Relaxed structures from a DFT study of Pd on Si's site in Si2ON2 (Cmc21)

They can include metastable forms and reference structures, such as a clean host or a free molecule. Learned potentials proposed many of the starting structures, and made any amorphous part.

A periodic cell (N64O32PdSi63, charge -2), relaxed in r2SCAN:
160
Lattice="-8.8846 0 9.712 8.8846 0 9.712 -8.8846 11.0019 0" pbc="T T T"
N -6.303 7.465 0.735
O -0.364 1.413 1.006
Si -1.583 4.664 2.446
Si -6.023 7.41 2.424
Si -7.372 10.162 2.377
Si -2.961 1.93 2.47
Si -10.481 10.198 2.468
O -4.45 7.102 2.739
O -8.934 9.888 2.817
N 1.978 0.641 3.164
N -2.059 0.676 3.233
N -2.525 3.439 3.203
N -6.949 6.161 3.182
N -6.433 8.903 3.179
Si 1.579 0.791 4.814
Si -6.016 3.554 4.85
Si -6.04 9.054 4.837
Si -1.582 0.833 4.865
Si -2.871 3.592 4.878
Si -7.314 6.301 4.858
Si -1.57 6.342 4.872
Si -11.761 9.083 4.879
Si -2.884 9.1 4.896
O 0.002 1.127 5.072
O -4.447 3.919 5.101
O -8.884 6.638 5.117
O -4.467 9.386 5.112
N -6.334 2.033 5.571
N 2.502 2.018 5.619
N -2.453 2.101 5.637
N -6.96 4.787 5.606
N -1.953 4.84 5.633
N -6.384 7.539 5.611
N -2.483 7.589 5.639
N -10.854 10.333 5.644
N -6.963 10.288 5.611
Si -5.972 1.893 7.271
Si 2.878 1.875 7.286
Si -2.821 1.95 7.305
Si -7.311 4.632 7.289
Si 1.581 4.633 7.278
Si -10.47 4.671 7.322
Si -1.559 4.691 7.301
Si -11.754 7.423 7.31
Si -6.023 7.398 7.285
Si -2.865 7.44 7.311
Si -7.328 10.148 7.28
Si -10.475 10.176 7.313
Si -1.548 10.195 7.345
O 4.458 1.557 7.546
O -4.382 1.672 7.516
O -8.897 4.33 7.537
O 0.007 4.345 7.525
O -4.441 7.101 7.538
O -8.902 9.83 7.544
N -6.79 0.57 7.842
N -6.374 3.409 8.018
N 2.484 3.38 8.04
N 1.962 6.125 8.038
N -6.957 6.16 8.032
N -6.406 8.907 8.039
N 1.935 0.649 8.05
N -1.929 0.689 8.069
N -2.432 3.439 8.072
N -10.826 6.189 8.07
N -1.933 6.197 8.062
N -11.408 8.937 8.069
N -2.509 8.952 8.072
Pd -7.832 0.861 9.472
Si -1.599 0.841 9.749
Si 1.56 0.8 9.723
Si -5.966 3.542 9.717
Si -2.869 3.615 9.726
Si 2.823 3.56 9.718
Si 5.919 3.596 9.747
Si -10.479 6.328 9.747
Si -7.328 6.286 9.712
Si -1.557 6.34 9.738
Si 1.581 6.296 9.71
Si -14.973 9.046 9.709
Si -6.041 9.047 9.713
Si -11.813 9.09 9.74
Si -2.889 9.076 9.745
O -4.407 4.08 9.85
Si 7.244 0.884 9.886
O 4.361 4.024 9.946
O -0.012 1.139 9.987
O -8.901 6.636 9.978
O 0.017 6.682 9.954
O -13.383 9.404 9.958
O -4.472 9.371 9.966
N -16.04 10.088 10.442
N 2.502 2.037 10.475
N -6.168 2.105 10.475
N -2.523 2.093 10.501
N 6.083 2.053 10.476
N -10.871 4.813 10.493
N -6.95 4.792 10.455
N -1.908 4.827 10.497
N 1.847 4.762 10.462
N -6.402 7.536 10.456
N -11.406 7.579 10.498
N -2.499 7.565 10.492
N -10.874 10.333 10.498
N -6.967 10.288 10.47
N -2.007 10.312 10.518
Si -5.991 1.894 12.091
Si -7.312 4.613 12.125
Si 1.54 4.66 12.148
Si -6.024 7.376 12.124
Si -7.33 10.138 12.147
Si -2.887 1.925 12.184
Si 2.819 1.904 12.165
Si -1.584 4.676 12.176
Si -11.77 7.431 12.176
Si -2.877 7.424 12.164
Si -10.471 10.178 12.165
O -0.022 4.338 12.45
O -8.898 4.356 12.398
O -4.448 7.064 12.377
O -8.904 9.8 12.375
O -4.423 1.581 12.528
O 4.369 1.6 12.514
N -1.914 0.695 12.924
N 1.889 0.655 12.891
N -6.405 3.393 12.918
N -2.507 3.44 12.934
N 2.467 3.425 12.891
N -6.944 6.138 12.883
N -10.83 6.188 12.913
N -1.952 6.187 12.927
N -11.396 8.945 12.932
N -6.383 8.891 12.869
N -2.522 8.929 12.921
Si -6.02 9.019 14.546
Si -1.561 0.834 14.608
Si 1.584 0.783 14.591
Si -6.024 3.527 14.567
Si -2.879 3.575 14.609
Si -7.306 6.278 14.555
Si -1.576 6.331 14.598
O -8.874 6.636 14.816
O -4.456 9.371 14.824
O 0.014 1.137 14.857
O -4.455 3.874 14.851
N -6.949 4.772 15.321
N -6.358 7.5 15.302
N -6.988 10.224 15.251
N -2.468 2.082 15.377
N -1.966 4.83 15.361
N -2.481 7.582 15.355
N -10.869 10.351 15.382
Si -6.006 7.369 16.986
Si -7.288 10.109 16.96
Si -2.846 1.916 17.055
O -4.431 7.045 17.233
O -8.879 9.779 17.172
N -6.397 8.848 17.729
N -2.535 3.447 17.793
N -1.873 0.716 17.85

A periodic cell (N64O32PdSi63), relaxed in r2SCAN:
160
Lattice="-8.8846 0 9.712 8.8846 0 9.712 -8.8846 11.0019 0" pbc="T T T"
N -6.376 7.537 0.736
Si -1.586 4.675 2.438
Si -6.022 7.408 2.42
Si -7.358 10.15 2.419
Si -2.953 1.946 2.476
O -4.446 7.105 2.677
O -8.928 9.856 2.71
N 1.95 0.634 3.174
N -2.009 0.695 3.204
N -2.528 3.453 3.198
N -6.95 6.165 3.171
N -6.412 8.911 3.173
Si 1.574 0.789 4.845
Si -6.015 3.554 4.833
Si -7.311 6.301 4.85
Si -6.016 9.055 4.846
Si -1.577 0.84 4.856
Si -2.871 3.603 4.874
Si -1.568 6.347 4.863
Si -11.764 9.088 4.871
O 0.005 1.13 5.077
O -4.451 3.911 5.105
O -8.878 6.641 5.112
O -4.447 9.405 5.104
N -6.332 2.021 5.561
N 2.512 2.022 5.601
N -2.448 2.107 5.623
N -6.961 4.778 5.595
N -1.954 4.848 5.626
N -6.366 7.533 5.596
N -2.478 7.594 5.628
N -10.849 10.339 5.624
N -6.955 10.281 5.604
Si -5.93 1.885 7.231
Si 2.881 1.88 7.277
Si -2.79 1.961 7.294
Si -7.333 4.629 7.267
Si 1.578 4.631 7.264
Si -1.559 4.703 7.294
Si -11.742 7.427 7.294
Si -6.008 7.391 7.274
Si -2.855 7.447 7.298
Si -7.321 10.14 7.277
Si -10.462 10.18 7.291
Si -1.544 10.215 7.343
O 4.458 1.563 7.535
O -4.357 1.711 7.517
O -8.906 4.323 7.532
O 0.005 4.35 7.517
O -4.428 7.11 7.536
O -8.894 9.826 7.525
N -6.665 0.527 7.882
N 1.947 0.645 8.034
N -6.438 3.356 8.018
N 2.487 3.386 8.026
N -6.93 6.135 8.022
N 1.961 6.129 8.025
N -11.395 8.943 8.048
N -6.404 8.894 8.028
N -1.911 0.693 8.052
N -2.439 3.455 8.068
N -10.813 6.195 8.055
N -1.932 6.206 8.052
N -2.479 8.957 8.061
Pd -7.633 0.845 9.569
Si -1.563 0.836 9.73
Si 1.581 0.8 9.707
Si -6.022 3.533 9.678
Si -2.863 3.586 9.723
Si 2.831 3.569 9.703
Si 5.925 3.625 9.731
Si -10.46 6.332 9.73
Si -7.314 6.285 9.696
Si -1.577 6.343 9.728
Si 1.558 6.304 9.69
Si -14.892 9.034 9.655
Si -6.031 9.043 9.699
Si -11.761 9.091 9.721
Si -2.886 9.083 9.728
Si 7.184 0.901 9.846
O -4.452 3.893 9.914
O 4.368 4.03 9.94
O -0.001 6.673 9.948
O -13.342 9.409 9.942
O -4.464 9.386 9.942
O 0.014 1.145 9.973
O -8.881 6.628 9.964
N -6.957 4.768 10.442
N -6.381 7.524 10.443
N -15.932 10.174 10.425
O -9.195 1.435 10.545
N -6.313 2.03 10.461
N 2.519 2.043 10.459
N -2.487 2.08 10.487
N 6.121 2.088 10.484
N -10.859 4.824 10.482
N -1.962 4.838 10.489
N 1.87 4.788 10.451
N -11.38 7.585 10.483
N -2.498 7.582 10.484
N -10.844 10.334 10.484
N -6.957 10.284 10.454
N -2.002 10.336 10.497
Si -6.018 1.868 12.135
Si 2.832 1.905 12.146
Si -7.324 4.623 12.119
Si 1.539 4.661 12.133
Si -6.016 7.378 12.115
Si -7.325 10.138 12.127
Si -2.868 1.922 12.159
Si -1.594 4.68 12.16
Si -11.756 7.437 12.158
Si -2.877 7.427 12.155
Si -10.462 10.178 12.156
Si -1.612 10.195 12.163
O -4.437 1.577 12.404
O -8.901 4.34 12.387
O -0.027 4.341 12.408
O -4.444 7.064 12.378
O -8.896 9.81 12.38
O 4.382 1.594 12.502
N -1.927 0.689 12.921
N 1.902 0.654 12.873
N -6.397 3.386 12.884
N -2.514 3.435 12.915
N 2.469 3.423 12.878
N -6.941 6.136 12.867
N -10.827 6.195 12.904
N -1.946 6.192 12.913
N -11.393 8.948 12.919
N -6.384 8.891 12.86
N -2.527 8.939 12.909
Si -7.31 6.281 14.54
Si -6.013 9.021 14.531
Si -1.555 0.84 14.597
Si 1.577 0.787 14.557
Si -6.017 3.535 14.555
Si -2.874 3.58 14.591
Si -1.571 6.336 14.584
Si -11.749 9.103 14.597
O 0.019 1.157 14.844
O -4.453 3.877 14.822
O -8.872 6.646 14.806
O -4.458 9.389 14.821
N -6.953 4.772 15.301
N -1.963 4.832 15.343
N -6.353 7.502 15.285
N -2.482 7.586 15.338
N -6.995 10.232 15.25
N -2.474 2.082 15.359
N -10.822 10.344 15.376
Si -7.253 10.099 16.941
Si -2.857 1.936 17.034
Si -1.591 4.68 17.016
Si -5.991 7.347 16.96
O -4.42 7.049 17.231
O -8.842 9.928 17.306
N -6.386 8.835 17.709
N -1.888 0.736 17.834
N -2.541 3.459 17.779

A periodic cell (N64O32PdSi63, charge +2), relaxed in r2SCAN:
160
Lattice="-8.8846 0 9.712 8.8846 0 9.712 -8.8846 11.0019 0" pbc="T T T"
N -6.388 7.564 0.754
Si -1.578 4.674 2.427
Si -6.012 7.41 2.444
Si -2.929 1.939 2.474
Si -7.337 10.141 2.464
O -4.441 7.096 2.664
O -8.913 9.863 2.67
N -1.966 0.697 3.176
N 1.948 0.66 3.165
N -2.522 3.447 3.186
N -6.946 6.179 3.185
N -6.394 8.918 3.194
Si -1.575 0.835 4.849
Si -6.015 3.586 4.838
Si 1.567 0.815 4.856
Si -2.871 3.594 4.865
Si -7.318 6.325 4.861
Si -1.571 6.34 4.851
Si -11.754 9.084 4.862
Si -6.008 9.068 4.871
O 0 1.152 5.071
O -4.448 3.905 5.114
O -8.884 6.657 5.111
O -4.441 9.412 5.107
N -6.364 2.056 5.587
N -2.48 2.084 5.609
N 2.497 2.056 5.597
N -6.956 4.804 5.608
N -1.945 4.833 5.609
N -6.376 7.554 5.613
N -2.5 7.574 5.609
N -10.828 10.33 5.605
N -6.948 10.308 5.603
Si -5.934 1.95 7.233
Si -2.81 1.935 7.285
Si 2.847 1.906 7.277
Si -7.343 4.662 7.272
Si -1.564 4.691 7.278
Si 1.567 4.656 7.27
Si -11.74 7.424 7.285
Si -6.013 7.407 7.287
Si -2.872 7.419 7.279
Si -10.451 10.171 7.277
Si -7.318 10.158 7.28
Si -1.6 10.186 7.295
O -4.392 1.645 7.537
O 4.42 1.596 7.52
O -8.902 4.316 7.537
O 0 4.353 7.52
O -4.44 7.09 7.537
O -8.886 9.825 7.52
N -6.76 0.583 7.944
N -1.919 0.681 8.039
N 1.929 0.667 8.035
N -6.423 3.392 8.041
N -2.459 3.439 8.041
N 2.476 3.414 8.03
N -10.818 6.184 8.041
N -6.943 6.156 8.038
N -1.938 6.192 8.04
N 1.952 6.159 8.032
N -11.383 8.938 8.035
N -6.391 8.918 8.032
N -2.492 8.928 8.043
Si -1.564 0.826 9.716
Si 1.568 0.817 9.71
Si 7.1 0.84 9.725
Pd -7.474 0.922 9.689
Si -5.961 3.639 9.677
Si -2.822 3.584 9.71
Si 2.833 3.576 9.703
Si -10.464 6.332 9.714
Si -7.323 6.323 9.709
Si -1.572 6.339 9.712
Si 1.55 6.318 9.695
Si -14.86 9.026 9.659
Si -11.742 9.086 9.706
Si -6.025 9.067 9.705
Si -2.889 9.058 9.712
O -4.402 3.952 9.917
O 4.389 3.969 9.946
O -0.001 6.694 9.946
O -13.329 9.43 9.925
O -4.453 9.4 9.949
O 0.002 1.154 9.972
O -8.89 6.638 9.97
O -9.194 1.5 10.117
N -15.897 10.181 10.449
N -6.194 2.098 10.487
N -2.496 2.07 10.471
N 2.497 2.064 10.464
N 6.207 2.087 10.476
N -10.849 4.818 10.467
N -6.94 4.8 10.457
N -1.915 4.826 10.47
N 1.905 4.818 10.462
N -11.392 7.577 10.464
N -6.387 7.553 10.459
N -2.506 7.567 10.473
N -10.832 10.323 10.472
N -6.947 10.308 10.462
N -1.973 10.322 10.466
Si 2.838 1.916 12.142
Si -7.319 4.652 12.133
Si -1.57 4.685 12.148
Si 1.555 4.674 12.143
Si -11.75 7.428 12.141
Si -6.017 7.404 12.131
Si -2.878 7.422 12.147
Si -10.449 10.168 12.143
Si -7.321 10.157 12.133
Si -1.607 10.184 12.146
Si -5.957 1.891 12.207
Si -2.832 1.923 12.151
O -4.4 1.558 12.432
O 4.401 1.583 12.44
O -8.89 4.321 12.367
O -0.006 4.344 12.407
O -4.447 7.082 12.386
O -8.885 9.815 12.386
N -1.903 0.686 12.901
N 1.911 0.672 12.892
N -6.381 3.411 12.889
N -2.501 3.442 12.892
N 2.489 3.434 12.885
N -10.819 6.187 12.889
N -6.949 6.161 12.879
N -1.94 6.193 12.899
N -11.393 8.941 12.895
N -6.381 8.92 12.884
N -2.519 8.94 12.896
Si -5.993 9.051 14.547
Si -1.564 0.832 14.579
Si 1.563 0.821 14.562
Si -6.01 3.572 14.57
Si -2.869 3.587 14.564
Si -7.319 6.314 14.55
Si -1.572 6.335 14.572
Si -11.755 9.082 14.569
O -4.443 3.9 14.814
O -8.882 6.659 14.813
O -4.443 9.411 14.829
O 0.007 1.152 14.862
N -2.498 2.075 15.32
N -6.948 4.806 15.309
N -1.948 4.824 15.324
N -6.37 7.543 15.301
N -2.496 7.576 15.325
N -10.823 10.322 15.333
N -6.953 10.289 15.31
Si -2.906 1.947 16.979
Si -1.585 4.673 16.996
Si -5.993 7.365 16.965
Si -7.317 10.084 16.963
O -4.427 7.08 17.242
O -8.888 9.961 17.305
N -6.401 8.869 17.724
N -2.008 0.689 17.76
N -2.537 3.446 17.752
Si -2.935 3.631 19.413

A periodic cell (N64O32PdSi63, charge -4), relaxed in r2SCAN:
160
Lattice="-8.8846 0 9.712 8.8846 0 9.712 -8.8846 11.0019 0" pbc="T T T"
N -6.295 7.501 0.736
O -0.486 0.917 1.619
Si -10.212 10.451 2.299
Si -2.876 1.917 2.406
Si -1.559 4.668 2.415
Si -5.993 7.442 2.423
Si -7.282 10.178 2.408
O -4.421 7.072 2.692
O -8.818 9.786 2.882
N 2.03 0.667 3.214
N -2.478 3.437 3.179
N -6.93 6.197 3.183
N -6.342 8.916 3.221
N -2.175 0.639 3.298
Si 1.56 0.826 4.827
Si -2.859 3.581 4.847
Si -1.556 6.33 4.85
Si -11.707 9.119 4.776
Si -1.622 0.827 4.867
Si -6 3.597 4.852
Si -7.306 6.342 4.855
Si -6.017 9.084 4.868
O -0.026 1.144 5.064
O -4.425 3.96 5.064
O -8.881 6.655 5.1
O -4.439 9.392 5.154
N -6.339 2.096 5.58
N -2.505 2.095 5.645
N 2.454 2.078 5.634
N -6.93 4.838 5.609
N -1.927 4.822 5.607
N -6.394 7.577 5.632
N -2.492 7.563 5.602
N -6.943 10.329 5.632
N -10.834 10.33 5.651
Si -6.091 1.92 7.315
Si -2.919 1.931 7.301
Si 2.855 1.936 7.288
Si -7.293 4.678 7.292
Si -1.572 4.672 7.283
Si 1.577 4.694 7.285
Si -11.751 7.445 7.264
Si -6.023 7.429 7.296
Si -2.873 7.427 7.28
Si -10.467 10.189 7.301
Si -7.316 10.189 7.293
Si -1.581 10.185 7.295
O -4.481 1.603 7.535
O 4.428 1.636 7.511
O -8.882 4.385 7.498
O 0.004 4.359 7.526
O -4.449 7.086 7.516
O -8.888 9.887 7.567
N -7.153 0.772 7.837
N -2.484 3.432 8.047
N 2.479 3.442 8.047
N -6.334 3.486 8.024
N -10.835 6.195 8.033
N -6.957 6.204 8.045
N -1.94 6.183 8.031
N 1.952 6.198 8.032
N -6.399 8.941 8.048
N -2.539 8.93 8.016
N -1.974 0.694 8.059
N 1.936 0.695 8.057
N -11.355 8.928 8.052
Si -1.61 0.849 9.728
Si 1.551 0.84 9.724
Pd -8.1 1.07 9.697
Si -5.966 3.559 9.73
Si -2.876 3.623 9.714
Si 2.856 3.592 9.716
Si 5.996 3.558 9.703
Si -10.46 6.325 9.707
Si -7.309 6.321 9.723
Si -1.562 6.348 9.708
Si 1.593 6.343 9.713
Si -14.931 9.107 9.739
Si -11.757 9.077 9.716
Si -6.029 9.087 9.721
Si -2.874 9.093 9.704
Si 7.501 0.857 9.776
O 4.421 3.959 9.933
O -4.402 4.102 9.883
O 0.015 6.681 9.939
O -13.313 9.365 9.92
O -4.464 9.401 9.944
O -0.027 1.167 9.963
O -8.888 6.658 9.952
N 6.293 2.057 10.427
N -2.521 7.558 10.439
N -1.963 10.294 10.41
N -6.151 2.125 10.487
N -2.534 2.097 10.481
N 2.471 2.084 10.472
N -10.84 4.819 10.459
N -6.921 4.836 10.468
N -1.884 4.822 10.46
N 1.901 4.81 10.461
N -11.36 7.574 10.478
N -6.396 7.579 10.471
N -15.826 10.187 10.533
N -10.836 10.33 10.478
N -6.963 10.33 10.474
Si -5.98 1.912 12.097
Si -7.281 4.657 12.132
Si -1.569 4.705 12.143
Si 1.566 4.699 12.143
Si -11.747 7.424 12.145
Si -5.984 7.43 12.138
Si -2.817 7.519 12.138
Si -10.461 10.189 12.15
Si -2.88 1.944 12.167
Si 2.843 1.947 12.151
Si -7.312 10.185 12.159
O 4.409 1.686 12.377
O -8.869 4.395 12.381
O -0.001 4.372 12.411
O -4.405 7.149 12.379
O -8.889 9.841 12.383
O -4.408 1.62 12.541
N -1.912 0.706 12.89
N 1.929 0.697 12.903
N -6.396 3.427 12.924
N -2.487 3.462 12.9
N 2.481 3.462 12.892
N -10.809 6.188 12.89
N -6.905 6.183 12.894
N -1.937 6.212 12.884
N -11.392 8.943 12.898
N -6.379 8.938 12.884
N -2.405 8.998 12.851
Si -1.56 0.839 14.578
Si 1.596 0.834 14.611
Si -6.028 3.567 14.571
Si -2.876 3.588 14.573
Si -7.284 6.335 14.562
Si -1.574 6.355 14.556
Si -11.755 9.087 14.578
Si -5.994 9.091 14.562
O 0.01 1.171 14.798
O -4.451 3.9 14.831
O -8.866 6.656 14.798
O -4.414 9.4 14.77
N -2.496 2.082 15.32
N -6.933 4.829 15.33
N -1.956 4.842 15.316
N -6.364 7.572 15.314
N -2.484 7.599 15.309
N -10.836 10.33 15.308
N -6.945 10.296 15.295
Si -2.857 1.905 17.009
Si -1.577 4.679 16.991
Si -6.019 7.472 17.002
Si -7.362 10.224 17.015
O -8.919 9.722 17.128
O -4.439 7.12 17.222
N -1.985 0.663 17.739
N -2.515 3.449 17.734
N -6.392 8.963 17.748

A periodic cell (N64O32PdSi63, charge -3, atomic moments summing to 0.8 μB), relaxed in r2SCAN:
160
Lattice="-8.8846 0 9.712 8.8846 0 9.712 -8.8846 11.0019 0" pbc="T T T"
N -6.326 7.521 0.729
O -0.39 1.19 1.435
Si -2.899 1.918 2.409
Si -1.577 4.668 2.425
Si -6.027 7.456 2.415
Si -10.421 10.24 2.429
Si -7.367 10.208 2.386
O -4.455 7.113 2.706
O -8.904 9.852 2.866
N 1.994 0.676 3.185
N -2.491 3.427 3.183
N -6.951 6.201 3.174
N -6.41 8.943 3.183
N -2.125 0.642 3.261
Si 1.56 0.829 4.817
Si -6.008 3.594 4.839
Si -7.318 6.339 4.849
Si -11.75 9.094 4.842
Si -6.042 9.092 4.838
Si -1.61 0.83 4.862
Si -2.867 3.584 4.851
Si -1.577 6.338 4.855
O -0.024 1.146 5.066
O -4.435 3.951 5.07
O -8.893 6.657 5.102
O -4.463 9.399 5.113
N -6.342 2.086 5.561
N -2.495 2.093 5.634
N 2.469 2.067 5.622
N -6.944 4.831 5.6
N -1.943 4.83 5.613
N -6.402 7.58 5.611
N -2.501 7.579 5.617
N -10.849 10.327 5.645
N -6.961 10.328 5.616
Si -6.051 1.92 7.282
Si -2.89 1.939 7.297
Si 2.864 1.922 7.282
Si -7.301 4.671 7.284
Si -1.574 4.68 7.286
Si 1.573 4.681 7.278
Si -11.766 7.434 7.29
Si -6.032 7.433 7.281
Si -2.878 7.437 7.293
Si -10.481 10.184 7.308
Si -7.331 10.186 7.28
Si -1.568 10.195 7.317
O -4.452 1.626 7.518
O 4.437 1.603 7.528
O -8.889 4.369 7.515
O 0 4.362 7.525
O -4.456 7.107 7.518
O -8.903 9.865 7.554
N -7.037 0.709 7.81
N 1.922 0.692 8.045
N 2.483 3.433 8.036
N -6.352 3.466 8.016
N -10.842 6.194 8.049
N -6.967 6.202 8.03
N -1.951 6.188 8.043
N 1.942 6.185 8.028
N -6.403 8.945 8.036
N -2.526 8.943 8.045
N -1.969 0.692 8.061
N -2.467 3.432 8.052
N -11.401 8.938 8.06
Pd -8.001 0.995 9.583
Si -1.62 0.849 9.735
Si 1.543 0.837 9.715
Si -5.956 3.567 9.719
Si -2.879 3.624 9.714
Si 2.841 3.592 9.709
Si 5.966 3.566 9.718
Si -10.481 6.331 9.725
Si -7.328 6.316 9.71
Si -1.568 6.342 9.718
Si 1.577 6.341 9.705
Si -14.983 9.114 9.716
Si -11.811 9.093 9.728
Si -6.036 9.083 9.71
Si -2.881 9.089 9.724
O -4.401 4.129 9.85
Si 7.468 0.851 9.87
O 4.399 3.978 9.94
O 0.003 6.688 9.941
O -13.374 9.413 9.95
O -0.035 1.158 9.97
O -8.905 6.657 9.96
O -4.467 9.393 9.959
N 6.23 2.046 10.424
N -6.12 2.129 10.478
N -2.548 2.098 10.489
N 2.47 2.081 10.464
N -10.858 4.818 10.47
N -6.941 4.824 10.455
N -1.895 4.822 10.476
N 1.885 4.811 10.454
N -11.405 7.581 10.48
N -6.408 7.572 10.455
N -2.521 7.558 10.463
N -15.996 10.171 10.469
N -10.87 10.335 10.484
N -6.966 10.327 10.462
N -1.965 10.288 10.483
Si -5.983 1.922 12.093
Si 2.836 1.942 12.143
Si -7.302 4.651 12.123
Si 1.556 4.697 12.136
Si -6.018 7.416 12.122
Si -2.866 7.45 12.144
Si -7.323 10.18 12.143
Si -2.893 1.937 12.177
Si -1.576 4.687 12.156
Si -11.773 7.433 12.156
Si -10.471 10.188 12.152
O 4.399 1.654 12.402
O -8.888 4.396 12.386
O -0.008 4.364 12.421
O -4.443 7.104 12.374
O -8.898 9.835 12.368
O -4.421 1.608 12.558
N -1.921 0.701 12.903
N 1.912 0.695 12.886
N -6.403 3.43 12.916
N -2.495 3.45 12.918
N 2.483 3.463 12.878
N -10.843 6.187 12.897
N -6.937 6.179 12.883
N -1.955 6.195 12.904
N -11.393 8.945 12.912
N -6.383 8.931 12.865
N -2.486 8.944 12.894
Si -6.02 9.069 14.544
Si -1.568 0.84 14.589
Si 1.585 0.828 14.589
Si -6.03 3.565 14.565
Si -2.881 3.579 14.593
Si -7.308 6.322 14.553
Si -1.583 6.34 14.576
Si -11.769 9.098 14.588
O 0.005 1.164 14.811
O -4.456 3.898 14.838
O -8.884 6.656 14.798
O -4.446 9.391 14.795
N -6.947 4.819 15.322
N -1.961 4.835 15.336
N -6.377 7.555 15.304
N -2.497 7.585 15.333
N -10.862 10.344 15.342
N -6.972 10.277 15.256
N -2.489 2.08 15.352
Si -2.848 1.901 17.043
Si -1.583 4.678 17.01
Si -6.026 7.444 16.99
Si -7.343 10.187 16.967
O -8.908 9.732 17.129
O -4.451 7.093 17.226
N -6.397 8.939 17.727
N -1.925 0.683 17.805
N -2.52 3.448 17.757

A periodic cell (N64O32PdSi63, charge -1, atomic moments summing to 0.8 μB), relaxed in r2SCAN:
160
Lattice="-8.8846 0 9.712 8.8846 0 9.712 -8.8846 11.0019 0" pbc="T T T"
N -6.33 7.476 0.738
O -0.342 1.391 0.908
Si -1.586 4.659 2.446
Si -6.023 7.392 2.425
Si -7.37 10.138 2.399
Si -2.962 1.928 2.483
O -4.449 7.09 2.723
O -8.938 9.858 2.775
N 1.959 0.624 3.168
N -2.036 0.675 3.223
N -2.529 3.437 3.206
N -6.953 6.149 3.178
N -6.427 8.891 3.178
Si 1.575 0.776 4.83
Si -6.018 3.544 4.842
Si -6.03 9.041 4.842
Si -1.58 0.825 4.865
Si -2.872 3.588 4.882
Si -7.315 6.289 4.856
Si -1.57 6.334 4.872
Si -11.766 9.073 4.88
Si -2.876 9.09 4.895
O 0.003 1.115 5.079
O -4.451 3.903 5.106
O -8.883 6.628 5.118
O -4.459 9.384 5.109
N -6.335 2.017 5.567
N 2.506 2.007 5.61
N -2.448 2.095 5.634
N -6.963 4.771 5.602
N -1.956 4.834 5.635
N -6.375 7.523 5.605
N -2.482 7.58 5.639
N -10.855 10.325 5.638
N -6.96 10.271 5.609
Si -5.944 1.883 7.25
Si -2.801 1.946 7.304
Si 2.878 1.865 7.283
Si -7.322 4.621 7.279
Si 1.578 4.619 7.273
Si -1.56 4.686 7.302
Si -11.751 7.414 7.307
Si -6.017 7.383 7.281
Si -2.861 7.431 7.309
Si -7.326 10.131 7.279
Si -10.47 10.166 7.306
Si -1.548 10.195 7.351
O 4.456 1.548 7.543
O -4.365 1.68 7.518
O -8.902 4.313 7.539
O 0.005 4.332 7.524
O -4.436 7.093 7.541
O -8.9 9.814 7.536
N -6.71 0.539 7.868
N 1.94 0.634 8.043
N -6.398 3.379 8.016
N 2.483 3.369 8.035
N -6.949 6.139 8.029
N 1.959 6.113 8.034
N -6.406 8.889 8.035
N -1.917 0.68 8.064
N -2.438 3.439 8.075
N -10.822 6.18 8.067
N -1.932 6.191 8.063
N -11.404 8.929 8.063
N -2.493 8.942 8.072
Pd -7.705 0.849 9.529
Si -1.58 0.826 9.743
Si 1.57 0.787 9.717
Si -6 3.532 9.698
Si -2.866 3.588 9.73
Si 2.824 3.55 9.713
Si 5.918 3.601 9.744
Si -10.475 6.32 9.744
Si -7.327 6.278 9.706
Si -1.565 6.33 9.739
Si 1.571 6.284 9.704
Si -14.94 9.024 9.693
Si -6.039 9.033 9.708
Si -11.793 9.08 9.735
Si -2.891 9.064 9.741
Si 7.193 0.88 9.875
O -4.431 3.965 9.902
O 4.361 4.018 9.944
O 0.002 1.128 9.984
O -8.896 6.625 9.975
O 0.009 6.666 9.956
O -13.368 9.396 9.953
O -4.471 9.361 9.955
N -6.956 4.775 10.45
N -15.993 10.108 10.442
N 2.512 2.025 10.469
N -6.284 2.069 10.466
N -2.502 2.075 10.497
N 6.094 2.062 10.49
N -10.869 4.808 10.493
N -1.935 4.821 10.498
N 1.852 4.756 10.458
N -6.397 7.52 10.453
N -11.4 7.571 10.495
N -2.499 7.56 10.493
N -10.863 10.322 10.495
N -6.964 10.273 10.465
N -2.016 10.311 10.515
Si -6.02 1.869 12.107
Si -7.32 4.609 12.123
Si 1.534 4.646 12.143
Si -6.024 7.366 12.122
Si -7.331 10.127 12.139
Si -2.883 1.912 12.172
Si 2.823 1.892 12.158
Si -1.593 4.665 12.173
Si -11.766 7.422 12.173
Si -2.88 7.412 12.165
Si -10.471 10.167 12.164
Si -1.609 10.184 12.178
O -4.439 1.571 12.445
O -8.901 4.335 12.394
O -0.029 4.325 12.435
O -4.45 7.052 12.379
O -8.903 9.797 12.381
O 4.372 1.585 12.518
N 1.892 0.643 12.884
N -1.93 0.679 12.928
N -6.401 3.38 12.901
N -2.515 3.424 12.929
N 2.465 3.412 12.886
N -6.946 6.127 12.879
N -10.828 6.181 12.913
N -1.953 6.177 12.925
N -11.395 8.935 12.931
N -6.387 8.88 12.869
N -2.53 8.921 12.92
Si -6.02 9.008 14.543
Si -1.561 0.825 14.607
Si 1.578 0.775 14.576
Si -6.023 3.519 14.561
Si -2.879 3.566 14.605
Si -7.31 6.268 14.552
Si -1.576 6.321 14.596
O -4.456 3.863 14.841
O -8.874 6.63 14.817
O -4.461 9.368 14.829
O 0.014 1.137 14.852
N -6.954 4.759 15.313
N -6.358 7.49 15.298
N -6.994 10.218 15.255
N -2.473 2.069 15.374
N -1.966 4.819 15.357
N -2.484 7.572 15.351
N -10.844 10.335 15.385
Si -2.854 1.915 17.05
Si -1.589 4.664 17.031
Si -6.001 7.346 16.978
Si -7.263 10.096 16.955
O -4.428 7.035 17.235
O -8.857 9.866 17.26
N -6.395 8.828 17.726
N -2.539 3.442 17.792
N -1.887 0.714 17.852
